Computed properties of Li2SnTe3 (Cc)

Li2SnTe3 was derived from Cu2GeTe3 (Imm2) by replacing Cu by Li, then replacing Ge by Sn, then rearranging the Li and Sn atoms into a pattern of space group Cc.

How was it computed?
We optimised the atoms and lattice with plane-wave HSE06 in VASP, keeping the symmetry. For comparison we relaxed it with r2SCAN (VASP) and the machine-learned potential SevenNet-0.

Computing times, on virtual CPUs of a shared Intel Xeon server
Method | k-points | One run
HSE06 (VASP) | 2×2×2 | 4.9 min on 4 CPUs
r2SCAN (VASP) | 4×4×3 | 7.4 min on 2 CPUs
MN15-L (VASP) | 4×4×3 | 25 min on 4 CPUs
SevenNet-0 | n/a | under 1 s on 1 CPU
One run is the wall time to compute the 12-atom cell from scratch, at fixed geometry with those k-points, plus any analysis of its bands, orbitals and charges, which differs between methods. Semilocal runs correct the energies, forces and stresses of HSE06 (VASP) for a coarse k-mesh, and a single run's time leaves them out.

Spin-orbit coupling is left out of the properties listed below, though the crystal holds Te. The HSE06 k-mesh is coarse, which can put its gap about 0.05 eV off.

Where are the atoms?
The crystal is monoclinic (Cc). Its primitive cell in POSCAR format:
Li2SnTe3
1.0
-2.2994 6.8595 3.1185
-2.3196 -6.8527 3.1185
4.5622 -0.0067 6.1951
Li Sn Te
4 2 6
Direct
0.1767 0.8389 0.5027
0.6771 0.3385 0.0027
0.8069 0.1478 0.5157
0.9859 0.9688 0.0157
0.3503 0.6837 0.9846
0.5218 0.5121 0.4846
0.8829 0.8804 0.3887
0.373 0.3709 0.8681
0.7186 0.0447 0.8887
0.209 0.5349 0.3681
0.5386 0.2101 0.3703
0.0483 0.7005 0.8703

What does the calculation predict?
Band gap (eV): HSE06 gives 1.78, r2SCAN gives 1.32
Formation energy (eV/atom): HSE06 gives −0.683, r2SCAN gives −0.701, SevenNet-0 gives −0.593
Volume per atom (Å³): HSE06 gives 32.61, r2SCAN gives 32.75, SevenNet-0 gives 32.70
Bulk modulus (GPa): SevenNet-0 gives 18
Harmonic-mean electron mass (m_e): r2SCAN gives 0.591
Harmonic-mean hole mass (m_e): r2SCAN gives 0.46

In HSE06 the gap is indirect; the valence edge is mainly Te p.

What is known of its stability?
At 0 K, SevenNet-0 finds no imaginary vibration at the zone centre.